Crystal record: PbCuAsS4 (C2)

This crystal was built from SrCuAsS4 (I-4) by replacing Sr by Pb, then rearranging the Cu and As atoms into a pattern of space group C2.

VASP relaxed the cell in r2SCAN, with PBE PAW potentials (S, Cu, As, Pb_d), a 500 eV cutoff, Gaussian smearing of 0.1 eV. A copy was also relaxed with PBEsol (VASP).

Computing times, on virtual CPUs of a shared Intel Xeon server
Method | k-points | One run
r2SCAN (VASP) | 5×5×5 | not given
r2SCAN (GPAW) | 5×5×5 | 62 min on 8 CPUs
PBEsol (VASP) | 5×5×5 | not given
HSE06 (VASP) | 3×3×3 | not given
PBEsol+DMFT (w2dynamics) | 6×6×6 | not given
One run is the wall time to compute the 21-atom cell from scratch, at fixed geometry with those k-points, plus any analysis of its bands, orbitals and charges, which differs between methods. DMFT's k-points and times are for primitive cells, which can have fewer atoms, and one run covers its bands and all the iterations of its loop.

A machine-learned potential finds that this structure, once disturbed, distorts and gains at least 6 meV per atom. The formation energy's elemental references include the S8 molecule. The density of states is a broadened average over interpolated bands, and can be 20% or more from the value at the Fermi level itself.

data_PbCuAsS4
_symmetry_space_group_name_H-M 'C2'
_symmetry_Int_Tables_number 5
_cell_length_a 9.086
_cell_length_b 23.342
_cell_length_c 6.411
_cell_angle_alpha 90
_cell_angle_beta 132.52
_cell_angle_gamma 90
loop_
_atom_site_label
_atom_site_fract_x
_atom_site_fract_y
_atom_site_fract_z
S1 0.1573 0.218 0.4126
S2 0.3284 0.0387 0.5851
S3 0.3177 0.3875 0.6175
S4 0.2363 0.4417 0.0637
S5 0.3238 0.2779 0.0408
S6 0.252 0.1206 0.0893
Cu1 0 0.1717 0
Cu2 0 0.4935 0
As1 0 0.8319 0
As2 0 0.5805 0.5
Cu3 0 0.9129 0.5
As3 0 0.2715 0.5
Pb1 0 0.994 0
Pb2 0 0.3525 0
Pb3 0 0.6728 0

Property | r2SCAN | PBEsol
Formation energy (eV/atom) | −0.254 | −0.180
Volume per atom (Å³) | 23.86 | 22.47
Density of states within 0.4 eV of E_F (states/eV per atom) | 0.37 | 0.35

It has no band gap in r2SCAN, and the states at the Fermi level are mainly S p and Cu d. Dynamical mean-field theory (PBEsol+DMFT in w2dynamics; U = 9.4 eV and J = 0.98 eV on Cu d; a static U of 2 eV on As p and 3 eV on S p) describes the paramagnet at 600 K. Such results depend on U and J, and some true Mott insulators stay metals. The paramagnet is a Fermi liquid. It has a mass enhancement of 1.0 and no large unscreened d moment.

At 0 K, the machine-learned potential SevenNet-0 finds it unstable, with imaginary vibration at the zone centre (down to 26i cm⁻¹). In r2SCAN another ordering, of space group I-4, lies 21 meV/atom lower.